Crystal record: MgCo3Ni3Sn6 (Cmm2)

The starting structure is that of MgCo6Ge6 (P6/mmm), with half of the Co replaced by Ni and Ge replaced by Sn in one ordered arrangement.

How was it computed?
VASP relaxed the cell in PBEsol, with PBE PAW potentials (Mg, Co, Ni, Sn_d), a 450 eV cutoff, Gaussian smearing of 0.1 eV. A copy was also relaxed with the machine-learned potential PET-OMat-S.

Computing times, on virtual CPUs of a shared server
Method | k-points | One run
PBEsol (VASP) | 7×7×4 | 3.6 min on 12 CPUs
PET-OMat-S | n/a | under 1 s on 1 CPU
One run is the wall time to compute the 13-atom cell from scratch, at fixed geometry with those k-points, plus any analysis of its bands, orbitals and charges, which differs between methods.

The density of states is a broadened average over interpolated bands, and can be 20% or more from the value at the Fermi level itself. The spins were started parallel, and another order may lie lower. The k-mesh alone can make changes of about 3% in the density of states, so its trend here is hardly resolved.

Where are the atoms?
The crystal is orthorhombic (Cmm2). Its primitive cell in fractional coordinates:
a, b, c = 5.29, 5.29, 8.448 Å; α, β, γ = 90°, 90°, 119.93°
Mg 0 0 0.0005
Co 0.5 0 0.2489
Co 0 0.5 0.2489
Co 0.5 0.5 0.7514
Ni 0.5 0.5 0.2491
Ni 0.5 0 0.7512
Ni 0 0.5 0.7512
Sn 0.3332 0.6668 0.4988
Sn 0.6668 0.3332 0.4988
Sn 0.3333 0.6667 0.0012
Sn 0 0 0.6704
Sn 0 0 0.3283
Sn 0.6667 0.3333 0.0012

What is known of its stability?
At 0 K, PET-OMat-S finds a vibration that is very soft or unstable.

What does the calculation predict?
Formation energy (eV/atom): PBEsol gives −0.195, PET-OMat-S gives −0.113
Spin moment per atom (μB): PBEsol gives 0.08
Volume per atom (Å³): PBEsol gives 15.76, PET-OMat-S gives 16.46
Density of states within 0.4 eV of E_F (states/eV per atom): PBEsol gives 0.60

It has no band gap in PBEsol, and the states at the Fermi level are mainly Co d and Ni d.